Crystal record: La4Se5S (P-1)

This crystal was modelled from Y2Se3 (C2/c) by replacing 16.7% of the Se by S in an ordered pattern, then replacing Y by La.

We optimised the atoms and lattice with plane-wave PBEsol in our DFT code, keeping the symmetry. We then ran the hybrid HSE06 (our DFT code) on the result. For comparison we relaxed it with the machine-learned potential PET-MAD-S 1.6.

Computing times, on virtual CPUs of a shared Intel Xeon server
Method | k-points | One run
PBEsol (our DFT code) | 5×5×4 | 3.4 min on 1 CPU
r2SCAN (our DFT code) | 5×5×4 | 2.9 min on 1 CPU
SCAN+rVV10 (VASP) | 5×5×4 | not given
TPSSh (VASP) | 3×3×2 | not given
HSE06 (our DFT code) | 3×3×3 | 2.3 min on 2 CPUs
PET-MAD-S 1.6 | n/a | under 1 s on 1 CPU
One run is the wall time to compute the 10-atom cell from scratch, at fixed geometry with those k-points, plus any analysis of its bands, orbitals and charges, which differs between methods. Semilocal runs correct the energies, forces and stresses of HSE06 (our DFT code) for a coarse k-mesh, and a single run's time leaves them out.

The formation energy's elemental references include the S8 molecule. The HSE06 k-mesh is coarse, which can put its gap about 0.05 eV off.

Band gap (eV): PBEsol gives 1.50, HSE06 gives 2.28
Formation energy (eV/atom): PBEsol gives −1.924, PET-MAD-S 1.6 gives −2.271
Volume per atom (Å³): PBEsol gives 32.71, PET-MAD-S 1.6 gives 33.66
Mean static permittivity: PBEsol gives 18.5
Bulk modulus (GPa): PBEsol gives 42, PET-MAD-S 1.6 gives 38
Harmonic-mean electron mass (m_e): PBEsol gives 0.654, HSE06 gives 0.560

In PBEsol the gap is indirect; the valence edge is mainly Se p; the conduction edge is mainly La d.

At 0 K, PBEsol finds no imaginary vibration at the zone centre.

The crystal is triclinic (P-1). Its primitive cell in extended XYZ format, in Å:
10
Lattice="3.8043 -6.1754 0.0174 3.8203 6.1836 0.0914 -2.4145 0.0365 6.9089" pbc="T T T"
S 0.703 3.11 3.5
Se 1.902 -3.088 0.009
Se 3.094 -1.084 6.869
Se 2.116 1.129 0.148
Se 0.896 -1.096 3.547
Se 4.314 1.141 3.47
La 2.025 -3.279 5.197
La 3.185 3.323 1.82
La 1.967 1.17 5.212
La 3.243 -1.125 1.805

La has 1 S at 2.88 to 3.01 and 5 Se at 2.92 to 3.07 Å.